Crystal record: LaAu2In2 (I4/mmm)

The starting structure is a calculated one from the Alexandria database (agm002926298).

How was it computed?
Structure relaxed by r2SCAN in our DFT code. Relaxed separately: PBEsol (our DFT code).

Computing times, on virtual CPUs of a shared AMD EPYC server
Method | k-points | One run
r2SCAN (our DFT code) | 8×8×8 | 38 s on 1 CPU
PBEsol (our DFT code) | 8×8×8 | 22 s on 1 CPU
MS2 (VASP) | 8×8×8 | not given
HSE06 (our DFT code) | 7×7×7 | 50 s on 4 CPUs
HSE12 (our DFT code) | 7×7×7 | 61 s on 4 CPUs
One run is the wall time to compute the 5-atom cell from scratch, at fixed geometry with those k-points, plus any analysis of its bands, orbitals and charges, which differs between methods.

The plasma energy is the unscreened one, from the bands' slopes on the Fermi surface, which was sampled on a fine grid of its own, and not on the k-mesh. It is not the plasmon's energy, which is shifted by transitions between bands. Among metals that have been measured, Drude fits to optical data mostly come within 10% of such values for simple and noble metals. They are up to about 40% lower for transition metals and their compounds, and lower still for strongly correlated ones. The mean over directions is a root mean square. Spin-orbit coupling can matter with Au: in tests on metals with 5d elements, it lowered the plasma energy by 5% typically and 17% at most. The product ρλ of resistivity and mean free path follows from the Fermi surface alone, which was sampled on a fine grid of its own, and not on the k-mesh. It assumes one mean free path λ for all electrons, and gives neither ρ nor λ by itself. The smaller it is, the less resistivity a thin film's or wire's surfaces add. As a guide to real films it is rough: among metals that have been measured, fits to resistivity against thickness match it for some, and are larger for most, at times tenfold. The mean over directions is a harmonic one, and can be far from the value in any one direction: here the values in the basal plane and along c differ by a factor of up to 1.7. Spin-orbit coupling can matter with Au: in tests on W and Pt, it raised ρλ by 10 to 25%.

Where are the atoms?
data_LaAu2In2
_symmetry_space_group_name_H-M 'I4/mmm'
_symmetry_Int_Tables_number 139
_cell_length_a 4.408
_cell_length_b 4.408
_cell_length_c 12.364
_cell_angle_alpha 90
_cell_angle_beta 90
_cell_angle_gamma 90
loop_
_atom_site_label
_atom_site_fract_x
_atom_site_fract_y
_atom_site_fract_z
In1 0 0.5 0.25
La1 0 0 0
Au1 0 0 0.391

What does the calculation predict?
Property | Method and value
Formation energy (eV/atom) | r2SCAN gives −0.701, PBEsol gives −0.610
Volume per atom (Å³) | r2SCAN gives 24.02, PBEsol gives 23.39
Drude plasma energy (mean over directions), in eV | r2SCAN gives 5.26, PBEsol gives 5.17
Resistivity times mean free path, ρλ (mean over directions), in 10⁻¹⁶ Ω m² | r2SCAN gives 13.6, PBEsol gives 13.4

It has no band gap in r2SCAN. It has none in HSE06 or HSE12 either.

What is known of its stability?
At 0 K, PBEsol finds no imaginary vibration in a supercell of 135 atoms.